Computed properties of Mn3Fe3Ga2 (Pmmm)

The starting structure is a calculated one from the Alexandria database (agm005574211).

PBEsol: plane-wave DFT (VASP), gave the structure
MACE-MPA-0: machine-learned potential, relaxed for itself
r2SCAN: meta-GGA DFT (VASP), at the PBEsol geometry

Computing times, on virtual CPUs of a shared Intel Xeon server
Method | k-points | One run
PBEsol (VASP) | 11×10×5 | not given
r2SCAN (VASP) | 11×10×5 | not given
r2SCAN-L (VASP) | 11×10×5 | not given
MACE-MPA-0 | n/a | under 1 s on 1 CPU
PBEsol+DMFT (w2dynamics) | 10×10×6 | 12 min on 16 CPUs
One run is the wall time to compute the 8-atom cell from scratch, at fixed geometry with those k-points, plus any analysis of its bands, orbitals and charges, which differs between methods. DMFT's k-points and times are for primitive cells, which can have fewer atoms, and one run covers its bands and all the iterations of its loop.

The formation energy's elemental references include antiferromagnetic fcc Mn. Optical values are for the mean permittivity over polarisations, from direct transitions, broadened by 0.1 eV or more, and lack excitons, local fields and phonons. They have a k-mesh of their own (16×14×8), which can leave them a few per cent off. Free electrons have Gaussian fillings of 0.2 eV here, and an assumed damping of 0.1 eV. In tests on known metals, the reflectance of orange or red light was typically 5 points off, but up to 30 in coloured ones such as copper and gold. In tests on known crystals, the index and extinction at 193 nm were typically 0.1 off, and at times 0.6. Bulk Mn3Fe3Ga2 was computed with parallel spins. At its relaxed geometry under PBEsol, one antiparallel start ends about 165 meV per magnetic atom higher, and no other order was tried.

The crystal is orthorhombic (Pmmm). Its primitive cell in extended XYZ format, in Å:
8
Lattice="3.355 0 0 0 3.6962 0 0 0 7.4599" pbc="T T T"
Mn 0 0 0
Mn 0 1.848 1.864
Mn 0 1.848 5.596
Fe 0 0 3.73
Fe 1.678 1.848 0
Fe 1.678 1.848 3.73
Ga 1.678 0 1.872
Ga 1.678 0 5.588

Property | Method and value
Formation energy (eV/atom) | PBEsol gives −0.070, MACE-MPA-0 gives −0.075
Spin moment per atom (μB) | PBEsol gives 1.42, r2SCAN gives 1.96
Volume per atom (Å³) | PBEsol gives 11.56, MACE-MPA-0 gives 12.62
Reflectance at 589 nm (%) | PBEsol gives 61.5
Refractive index at 589 nm | PBEsol gives 2.95
Extinction coefficient at 193 nm | PBEsol gives 1.95
Bulk modulus (GPa) | MACE-MPA-0 gives 129

It has no band gap in PBEsol, and the states at the Fermi level are mainly Mn d and Fe d. In GPAW, PBEsol gives an extinction coefficient at 193 nm of 1.74. LDA in the program GPAW has no result, as it didn't converge within the allowed steps. Dynamical mean-field theory (PBEsol+DMFT in w2dynamics; U = 6.6 eV and J = 0.82 eV on Fe d; U = 6 eV and J = 0.76 eV on Mn d) describes the paramagnet at 600 K. Such results depend on U and J. The paramagnet is a bad metal, in which d electrons of Mn and Fe scatter too strongly to form quasiparticles, so it has no mass enhancement. It has unscreened d moments of up to 2.2 μB.

At 0 K, MACE-MPA-0 finds no imaginary vibration in a supercell of 64 atoms.